Relaxed structures: Sb2SeTe2

In Sb2SeTe2, one Se atom in 6 (6-fold site) was replaced by Cl, As or Br. All runs used one cell of 30 atoms, in which the atoms and the lattice relaxed.

Sb2SeTe2 (P-1), relaxed in rev-vdW-DF2 (VASP):
{"group": "P-1", "cell": {"a": 4.235, "b": 11.117, "c": 11.193, "alpha": 116.17, "beta": 100.82, "gamma": 90.12}, "sites": [["Sb", "2i", 0.0624, 0.8062, 0.1257], ["Sb", "2i", 0.2702, 0.2052, 0.5405], ["Sb", "2i", 0.4059, 0.8108, 0.8132], ["Se", "1a", 0, 0, 0], ["Se", "2i", 0.4754, 0.6513, 0.9527], ["Te", "2i", 0.1311, 0.624, 0.2629], ["Te", "2i", 0.1908, 0.3663, 0.3795], ["Te", "2i", 0.3337, 0.9993, 0.6667]]}

Sb2SeTe2 (P-1), relaxed in LDA (CP2K):
{"group": "P-1", "cell": {"a": 4.191, "b": 10.887, "c": 11.075, "alpha": 116.45, "beta": 100.8, "gamma": 90.15}, "sites": [["Sb", "2i", 0.0615, 0.8045, 0.1242], ["Sb", "2i", 0.2704, 0.206, 0.541], ["Sb", "2i", 0.4061, 0.8099, 0.8135], ["Se", "1a", 0, 0, 0], ["Se", "2i", 0.4743, 0.6475, 0.9509], ["Te", "2i", 0.1303, 0.6209, 0.2615], ["Te", "2i", 0.1912, 0.3686, 0.3805], ["Te", "2i", 0.3343, 0.9996, 0.6677]]}

Cl substituting for Se (6-fold site) in Sb2SeTe2 (P-1), 1 in 6, relaxed in r2SCAN+D3(BJ) (VASP):
{"group": "P-1", "cell": {"a": 8.566, "b": 11.096, "c": 11.792, "alpha": 116.35, "beta": 100.33, "gamma": 101.83}, "sites": [["Cl", "1a", 0, 0, 0], ["Sb", "2i", 0.0396, 0.3401, 0.8045], ["Sb", "2i", 0.1259, 0.3283, 0.2032], ["Sb", "2i", 0.2033, 0.9905, 0.8031], ["Sb", "2i", 0.3057, 0.0048, 0.1926], ["Sb", "2i", 0.3783, 0.6834, 0.8107], ["Sb", "2i", 0.4591, 0.6505, 0.1868], ["Se", "1d", 0.5, 0, 0], ["Se", "2i", 0.0859, 0.7006, 0.6543], ["Se", "2i", 0.4155, 0.2968, 0.3413], ["Te", "2i", 0.0853, 0.9815, 0.3582], ["Te", "2i", 0.1646, 0.6674, 0.9981], ["Te", "2i", 0.2484, 0.631, 0.3638], ["Te", "2i", 0.2556, 0.3693, 0.6393], ["Te", "2i", 0.3327, 0.3303, 0.0005], ["Te", "2i", 0.4155, 0.018, 0.644]]}

Cl substituting for Se (6-fold site) in Sb2SeTe2 (P-1), 1 in 6, relaxed in rev-vdW-DF2 (VASP):
{"group": "P-1", "cell": {"a": 8.558, "b": 11.23, "c": 11.743, "alpha": 117.63, "beta": 100.55, "gamma": 101.23}, "sites": [["Cl", "1a", 0, 0, 0], ["Sb", "2i", 0.0348, 0.3359, 0.7971], ["Sb", "2i", 0.1335, 0.3311, 0.2071], ["Sb", "2i", 0.2035, 0.9904, 0.802], ["Sb", "2i", 0.3058, 0.006, 0.1956], ["Sb", "2i", 0.3703, 0.6799, 0.8059], ["Sb", "2i", 0.4637, 0.6558, 0.1942], ["Se", "1d", 0.5, 0, 0], ["Se", "2i", 0.0853, 0.6941, 0.6453], ["Se", "2i", 0.4156, 0.3042, 0.352], ["Te", "2i", 0.089, 0.9866, 0.3676], ["Te", "2i", 0.1661, 0.6685, 0.9996], ["Te", "2i", 0.2486, 0.3617, 0.6272], ["Te", "2i", 0.2557, 0.6395, 0.3756], ["Te", "2i", 0.3316, 0.3294, 0.9994], ["Te", "2i", 0.4115, 0.0142, 0.635]]}

Cl substituting for Se (6-fold site) in Sb2SeTe2 (P-1), 1 in 6, relaxed in LDA (CP2K):
{"group": "P-1", "cell": {"a": 8.494, "b": 11.114, "c": 11.472, "alpha": 117.71, "beta": 100.67, "gamma": 101.76}, "sites": [["Cl", "1a", 0, 0, 0], ["Sb", "2i", 0.0346, 0.3355, 0.7967], ["Sb", "2i", 0.1328, 0.3309, 0.2082], ["Sb", "2i", 0.2025, 0.9889, 0.8017], ["Sb", "2i", 0.3062, 0.0076, 0.1965], ["Sb", "2i", 0.3707, 0.6796, 0.8038], ["Sb", "2i", 0.4643, 0.6564, 0.1955], ["Se", "1d", 0.5, 0, 0], ["Se", "2i", 0.0834, 0.6914, 0.6406], ["Se", "2i", 0.418, 0.3065, 0.3566], ["Te", "2i", 0.0905, 0.9884, 0.3703], ["Te", "2i", 0.1663, 0.6692, 0.9992], ["Te", "2i", 0.2467, 0.3597, 0.6234], ["Te", "2i", 0.2568, 0.6412, 0.379], ["Te", "2i", 0.3312, 0.3286, 0.9997], ["Te", "2i", 0.4099, 0.0127, 0.6327]]}

As substituting for Se (6-fold site) in Sb2SeTe2 (P-1), 1 in 6, relaxed in r2SCAN+D3(BJ) (VASP):
{"group": "P-1", "cell": {"a": 8.342, "b": 11.047, "c": 11.921, "alpha": 117.0, "beta": 99.67, "gamma": 101.15}, "sites": [["As", "1a", 0, 0, 0], ["Sb", "2i", 0.0348, 0.3357, 0.8001], ["Sb", "2i", 0.1211, 0.3088, 0.1782], ["Sb", "2i", 0.204, 0.0034, 0.8211], ["Sb", "2i", 0.288, 0.9979, 0.1789], ["Sb", "2i", 0.374, 0.6819, 0.8084], ["Sb", "2i", 0.4674, 0.6718, 0.2109], ["Se", "1d", 0.5, 0, 0], ["Se", "2i", 0.0959, 0.7069, 0.6646], ["Se", "2i", 0.403, 0.2921, 0.3354], ["Te", "2i", 0.081, 0.9838, 0.355], ["Te", "2i", 0.1679, 0.6659, 0.0012], ["Te", "2i", 0.2468, 0.6376, 0.3679], ["Te", "2i", 0.2512, 0.3648, 0.631], ["Te", "2i", 0.3345, 0.335, 0.9999], ["Te", "2i", 0.4178, 0.0146, 0.6387]]}

As substituting for Se (6-fold site) in Sb2SeTe2 (P-1), 1 in 6, relaxed in rev-vdW-DF2 (VASP):
{"group": "P-1", "cell": {"a": 8.43, "b": 11.131, "c": 11.827, "alpha": 117.62, "beta": 100.19, "gamma": 101.32}, "sites": [["As", "1a", 0, 0, 0], ["Sb", "2i", 0.0325, 0.3327, 0.794], ["Sb", "2i", 0.1249, 0.3122, 0.1847], ["Sb", "2i", 0.2007, 0.0004, 0.8172], ["Sb", "2i", 0.2912, 0.0013, 0.1841], ["Sb", "2i", 0.371, 0.6797, 0.8055], ["Sb", "2i", 0.4699, 0.6737, 0.2143], ["Se", "1d", 0.5, 0, 0], ["Se", "2i", 0.0875, 0.6981, 0.6542], ["Se", "2i", 0.4101, 0.3017, 0.3463], ["Te", "2i", 0.0871, 0.9891, 0.3651], ["Te", "2i", 0.168, 0.6672, 0.002], ["Te", "2i", 0.245, 0.3583, 0.6213], ["Te", "2i", 0.2528, 0.6434, 0.3784], ["Te", "2i", 0.3351, 0.3346, 0.999], ["Te", "2i", 0.4099, 0.008, 0.6298]]}

As substituting for Se (6-fold site) in Sb2SeTe2 (P-1), 1 in 6, relaxed in LDA (CP2K):
{"group": "P-1", "cell": {"a": 8.353, "b": 11.03, "c": 11.588, "alpha": 118.0, "beta": 100.4, "gamma": 101.42}, "sites": [["As", "1a", 0, 0, 0], ["Sb", "2i", 0.0322, 0.3328, 0.7928], ["Sb", "2i", 0.1257, 0.3124, 0.187], ["Sb", "2i", 0.1992, 0.9988, 0.8161], ["Sb", "2i", 0.2921, 0.0031, 0.1856], ["Sb", "2i", 0.3702, 0.6796, 0.8038], ["Sb", "2i", 0.4701, 0.6734, 0.2146], ["Se", "1d", 0.5, 0, 0], ["Se", "2i", 0.0851, 0.6954, 0.6497], ["Se", "2i", 0.4124, 0.3047, 0.3508], ["Te", "2i", 0.089, 0.9908, 0.3685], ["Te", "2i", 0.1681, 0.6683, 0.0019], ["Te", "2i", 0.2429, 0.3563, 0.6177], ["Te", "2i", 0.2548, 0.645, 0.3818], ["Te", "2i", 0.3348, 0.3335, 0.9993], ["Te", "2i", 0.408, 0.0065, 0.6277]]}

Br substituting for Se (6-fold site) in Sb2SeTe2 (P-1), 1 in 6, relaxed in r2SCAN+D3(BJ) (VASP):
{"group": "P-1", "cell": {"a": 8.579, "b": 11.108, "c": 11.822, "alpha": 116.29, "beta": 100.32, "gamma": 101.88}, "sites": [["Br", "1a", 0, 0, 0], ["Sb", "2i", 0.04, 0.3404, 0.8052], ["Sb", "2i", 0.127, 0.3325, 0.2063], ["Sb", "2i", 0.2045, 0.99, 0.7998], ["Sb", "2i", 0.3099, 0.0058, 0.1966], ["Sb", "2i", 0.3789, 0.6845, 0.8121], ["Sb", "2i", 0.4592, 0.6503, 0.1863], ["Se", "1d", 0.5, 0, 0], ["Se", "2i", 0.0864, 0.7, 0.6543], ["Se", "2i", 0.4166, 0.2966, 0.3412], ["Te", "2i", 0.0849, 0.9814, 0.3583], ["Te", "2i", 0.1641, 0.6672, 0.9975], ["Te", "2i", 0.2492, 0.6349, 0.3646], ["Te", "2i", 0.2562, 0.3704, 0.6409], ["Te", "2i", 0.3324, 0.3301, 0.0005], ["Te", "2i", 0.4142, 0.0196, 0.6403]]}

Br substituting for Se (6-fold site) in Sb2SeTe2 (P-1), 1 in 6, relaxed in rev-vdW-DF2 (VASP):
{"group": "P-1", "cell": {"a": 8.575, "b": 11.24, "c": 11.77, "alpha": 117.56, "beta": 100.55, "gamma": 101.28}, "sites": [["Br", "1a", 0, 0, 0], ["Sb", "2i", 0.0351, 0.3361, 0.7977], ["Sb", "2i", 0.136, 0.3356, 0.2107], ["Sb", "2i", 0.2058, 0.9894, 0.7989], ["Sb", "2i", 0.3099, 0.0067, 0.1996], ["Sb", "2i", 0.3706, 0.6806, 0.8068], ["Sb", "2i", 0.4636, 0.6553, 0.1931], ["Se", "1d", 0.5, 0, 0], ["Se", "2i", 0.0866, 0.694, 0.6452], ["Se", "2i", 0.4165, 0.3047, 0.3523], ["Te", "2i", 0.0884, 0.9866, 0.3674], ["Te", "2i", 0.1658, 0.6688, 0.9993], ["Te", "2i", 0.2489, 0.3624, 0.6286], ["Te", "2i", 0.2573, 0.6434, 0.3766], ["Te", "2i", 0.3309, 0.3291, 0.9996], ["Te", "2i", 0.4106, 0.0162, 0.6315]]}

Br substituting for Se (6-fold site) in Sb2SeTe2 (P-1), 1 in 6, relaxed in LDA (CP2K):
{"group": "P-1", "cell": {"a": 8.51, "b": 11.126, "c": 11.505, "alpha": 117.68, "beta": 100.68, "gamma": 101.71}, "sites": [["Br", "1a", 0, 0, 0], ["Sb", "2i", 0.0348, 0.3357, 0.7974], ["Sb", "2i", 0.1353, 0.3356, 0.2118], ["Sb", "2i", 0.2049, 0.988, 0.798], ["Sb", "2i", 0.3105, 0.0082, 0.2004], ["Sb", "2i", 0.3707, 0.68, 0.8046], ["Sb", "2i", 0.4642, 0.6556, 0.1945], ["Se", "1d", 0.5, 0, 0], ["Se", "2i", 0.0844, 0.6914, 0.6407], ["Se", "2i", 0.4185, 0.3068, 0.3567], ["Te", "2i", 0.0897, 0.9882, 0.37], ["Te", "2i", 0.1662, 0.6693, 0.999], ["Te", "2i", 0.247, 0.3605, 0.6247], ["Te", "2i", 0.2581, 0.6447, 0.3799], ["Te", "2i", 0.331, 0.3284, 0.9999], ["Te", "2i", 0.4092, 0.0146, 0.6292]]}
